Relaxed structures: CoAgAl2

In CoAgAl2, the spins of the Co atoms were started parallel, alternating in sign from one plane of Co to the next, or absent. Indices refer to the conventional cell of the ordered crystal (P4/mmm). The atoms, the lattice and the sizes of the moments relaxed in each state.

CoAgAl2 (P4/mmm), spins alternating (001) planes, relaxed in PBEsol (GPAW):
{"group": "P4/mmm", "cell": {"a": 2.863, "c": 6.673}, "sites": [["Ag", "1c", 0.5, 0.5, 0], ["Al", "2g", 0, 0, 0.2914], ["Co", "1d", 0.5, 0.5, 0.5]]}

CoAgAl2 (P4/mmm), spins alternating (110) planes, relaxed in PBEsol (GPAW):
{"group": "P4/mmm", "cell": {"a": 2.852, "c": 6.704}, "sites": [["Ag", "1c", 0.5, 0.5, 0], ["Al", "2g", 0, 0, 0.2912], ["Co", "1d", 0.5, 0.5, 0.5]]}
